Crystal record: Nb4Mo3Cr (P4/mmm)

The starting structure is a calculated one from the Alexandria database (agm005999969).

How was it computed?
Our DFT code relaxed the cell in PBEsol, with our DFT code's soft PAW datasets, plane waves to 420 eV, Gaussian smearing of 0.1 eV. That geometry also served for the hybrid HSE06 (our DFT code) and the hybrid HSE12 (our DFT code). A copy was also relaxed with the machine-learned potential MACE-MPA-0.

Computing times, on virtual CPUs of a shared AMD EPYC server
Method | k-points | One run
PBEsol (our DFT code) | 11×11×3 | 25 s on 1 CPU
r2SCAN (VASP) | 11×11×3 | not given
HSE06 (our DFT code) | 10×10×3 | 51 s on 6 CPUs
HSE12 (our DFT code) | 10×10×3 | 30 s on 6 CPUs
MACE-MPA-0 | n/a | under 1 s on 1 CPU
One run is the wall time to compute the 8-atom cell from scratch, at fixed geometry with those k-points, plus any analysis of its bands, orbitals and charges, which differs between methods.

The properties listed below are for a state with no moment on Cr. HSE06 tends to make a metal's bands too wide and its moments too large, so a GGA is often nearer to measurement. HSE12 tends to make a metal's bands too wide and its moments too large, so a GGA is often nearer to measurement. HSE12 is a refit of the screened hybrid HSE06, with more exact exchange. The density of states is a broadened average over interpolated bands, and can be 20% or more from the value at the Fermi level itself.

What does the calculation predict?
Property | Method and value
Formation energy (eV/atom) | PBEsol gives −0.065, MACE-MPA-0 gives −0.064
Volume per atom (Å³) | PBEsol gives 15.85, MACE-MPA-0 gives 16.46
Bulk modulus (GPa) | PBEsol gives 228, MACE-MPA-0 gives 246
Density of states at E_F (states/eV per atom) | PBEsol gives 0.70, HSE06 gives 0.57, HSE12 gives 0.54
Shear modulus (GPa) | PBEsol gives 78, MACE-MPA-0 gives 62
Debye temperature from elasticity (K) | PBEsol gives 385, MACE-MPA-0 gives 348

It has no band gap in PBEsol, and the states at the Fermi level are mainly Mo d, Nb d and Cr d. It has none in HSE06 or HSE12 either.

What is known of its stability?
At 0 K, PBEsol finds no imaginary vibration at the zone centre.

Where are the atoms?
The crystal is tetragonal (P4/mmm). Its primitive cell in extended XYZ format, in Å:
8
Lattice="3.1647 0 0 0 3.1647 0 0 0 12.6626" pbc="T T T"
Cr 1.582 1.582 6.331
Nb 0 0 1.609
Nb 0 0 11.053
Nb 0 0 4.819
Nb 0 0 7.844
Mo 1.582 1.582 0
Mo 1.582 1.582 3.216
Mo 1.582 1.582 9.446